Relaxed structures: ZrTiSi2

A uniaxial stress strained ZrTiSi2 along [001]. Positive strain is tensile. Indices refer to the conventional cell of the ordered crystal (Pmc21). The atoms and the rest of the lattice relaxed, so that the only stress is the imposed one.

ZrTiSi2 (Pmc21), -1% uniaxial strain along [001], relaxed in r2SCAN (VASP):
{"group": "Pmc2_1", "cell": {"a": 3.73, "b": 5.179, "c": 6.727}, "sites": [["Si", "2a", 0, 0.3951, 0.0437], ["Si", "2b", 0.5, 0.1179, 0.9579], ["Ti", "2b", 0.5, 0.375, 0.3239], ["Zr", "2a", 0, 0.1221, 0.6744]]}

ZrTiSi2 (Pmc21), -1% uniaxial strain along [001], relaxed in PBEsol (VASP):
{"group": "Pmc2_1", "cell": {"a": 3.715, "b": 5.148, "c": 6.671}, "sites": [["Si", "2a", 0, 0.3966, 0.0438], ["Si", "2b", 0.5, 0.116, 0.9576], ["Ti", "2b", 0.5, 0.3754, 0.324], ["Zr", "2a", 0, 0.1212, 0.6746]]}

ZrTiSi2 (Pmc21), +1% uniaxial strain along [001], relaxed in r2SCAN (VASP):
{"group": "Pmc2_1", "cell": {"a": 3.704, "b": 5.16, "c": 6.863}, "sites": [["Si", "2a", 0, 0.3959, 0.0431], ["Si", "2b", 0.5, 0.1161, 0.9579], ["Ti", "2b", 0.5, 0.3743, 0.3227], ["Zr", "2a", 0, 0.1222, 0.6764]]}

ZrTiSi2 (Pmc21), +2% uniaxial strain along [001], relaxed in r2SCAN (VASP):
{"group": "Pmc2_1", "cell": {"a": 3.691, "b": 5.151, "c": 6.931}, "sites": [["Si", "2a", 0, 0.3963, 0.0428], ["Si", "2b", 0.5, 0.1151, 0.9579], ["Ti", "2b", 0.5, 0.374, 0.3221], ["Zr", "2a", 0, 0.1222, 0.6773]]}

ZrTiSi2 (Pmc21), +2% uniaxial strain along [001], relaxed in PBEsol (VASP):
{"group": "Pmc2_1", "cell": {"a": 3.673, "b": 5.121, "c": 6.874}, "sites": [["Si", "2a", 0, 0.3978, 0.0427], ["Si", "2b", 0.5, 0.1132, 0.9577], ["Ti", "2b", 0.5, 0.3744, 0.322], ["Zr", "2a", 0, 0.1215, 0.6776]]}

ZrTiSi2 (Pmc21), +2% uniaxial strain along [001], other dimensions held, relaxed in r2SCAN (VASP):
{"group": "Pmc2_1", "cell": {"a": 3.717, "b": 5.17, "c": 6.931}, "sites": [["Si", "2a", 0, 0.3961, 0.0428], ["Si", "2b", 0.5, 0.1154, 0.9579], ["Ti", "2b", 0.5, 0.3744, 0.3221], ["Zr", "2a", 0, 0.122, 0.6771]]}

ZrTiSi2 (Pmc21), +2% uniaxial strain along [001], other dimensions held, relaxed in PBEsol (VASP):
{"group": "Pmc2_1", "cell": {"a": 3.701, "b": 5.139, "c": 6.874}, "sites": [["Si", "2a", 0, 0.3976, 0.0427], ["Si", "2b", 0.5, 0.1134, 0.9578], ["Ti", "2b", 0.5, 0.3749, 0.322], ["Zr", "2a", 0, 0.1211, 0.6774]]}
